Relaxed structures: GeSi3O8

In GeSi3O8, every Ge atom was replaced by Ti, Zr or Sn. Each began in the structure of GeSi3O8, and the atoms and the lattice relaxed within its symmetry.

SnSi3O8 (P2/m), held on the lattice of GeSi3O8, relaxed in PBE (VASP):
{"group": "P2/m", "cell": {"a": 4.291, "b": 2.747, "c": 8.607, "beta": 90.29}, "sites": [["O", "2m", 0.2664, 0, 0.8844], ["O", "2m", 0.311, 0, 0.4068], ["O", "2n", 0.1877, 0.5, 0.1775], ["O", "2n", 0.1934, 0.5, 0.6397], ["Si", "1h", 0.5, 0.5, 0.5], ["Si", "2m", 0.0036, 0, 0.2685], ["Sn", "1e", 0.5, 0.5, 0]]}
